LuSbS (I4/mmm)

This crystal was built from ScAsSe (I4/mmm) by replacing As by Sb, then replacing Sc by Lu, then replacing Se by S.

The geometry is from PBEsol (our DFT code, 420 eV cutoff) under symmetry constraints. Values from the hybrid HSE06 (our DFT code), the machine-learned potential MACE-MPA-0 and r2SCAN (VASP) follow a separate relaxation.

Computing times, on virtual CPUs of a shared AMD EPYC server
Method | k-points | One run
PBEsol (our DFT code) | 9×9×9 | 38 s on 1 CPU
r2SCAN (VASP) | 9×9×9 | not given
mBEEF (VASP) | 9×9×9 | not given
HSE06 (our DFT code) | 9×9×9 | 64 s on 12 CPUs
MACE-MPA-0 | n/a | under 1 s on 1 CPU
One run is the wall time to compute the 6-atom cell from scratch, at fixed geometry with those k-points, plus any analysis of its bands, orbitals and charges, which differs between methods.

The formation energy's elemental references include the S8 molecule. HSE06 tends to make a metal's bands too wide and its moments too large, so a GGA is often nearer to measurement. The density of states is a broadened average over interpolated bands, and can be 20% or more from the value at the Fermi level itself.

Property | Method and value
Formation energy (eV/atom) | PBEsol gives −1.291, HSE06 gives −1.409, MACE-MPA-0 gives −1.192, r2SCAN gives −1.427
Volume per atom (Å³) | PBEsol gives 22.24, HSE06 gives 22.94, MACE-MPA-0 gives 23.28, r2SCAN gives 23.06
Bulk modulus (GPa) | PBEsol gives 82, MACE-MPA-0 gives 63, r2SCAN gives 81
Density of states at E_F (states/eV per atom) | PBEsol gives 0.07, HSE06 gives 0.04, r2SCAN gives 0.05
Shear modulus (GPa) | PBEsol gives 40, MACE-MPA-0 gives 32, r2SCAN gives 38
Debye temperature from elasticity (K) | PBEsol gives 261, MACE-MPA-0 gives 237, r2SCAN gives 257

It has no band gap in PBEsol, and the states at the Fermi level are mainly Sb p. It has none in HSE06 either.

At 0 K, PBEsol finds no imaginary vibration at the zone centre, though r2SCAN finds it unstable, with imaginary vibration at the zone centre (down to 72i cm⁻¹).

data_LuSbS
_symmetry_space_group_name_H-M 'I4/mmm'
_symmetry_Int_Tables_number 139
_cell_length_a 3.985
_cell_length_b 3.985
_cell_length_c 16.81
_cell_angle_alpha 90
_cell_angle_beta 90
_cell_angle_gamma 90
loop_
_atom_site_label
_atom_site_fract_x
_atom_site_fract_y
_atom_site_fract_z
Lu1 0 0 0.1552
Sb1 0 0.5 0
S1 0 0 0.3125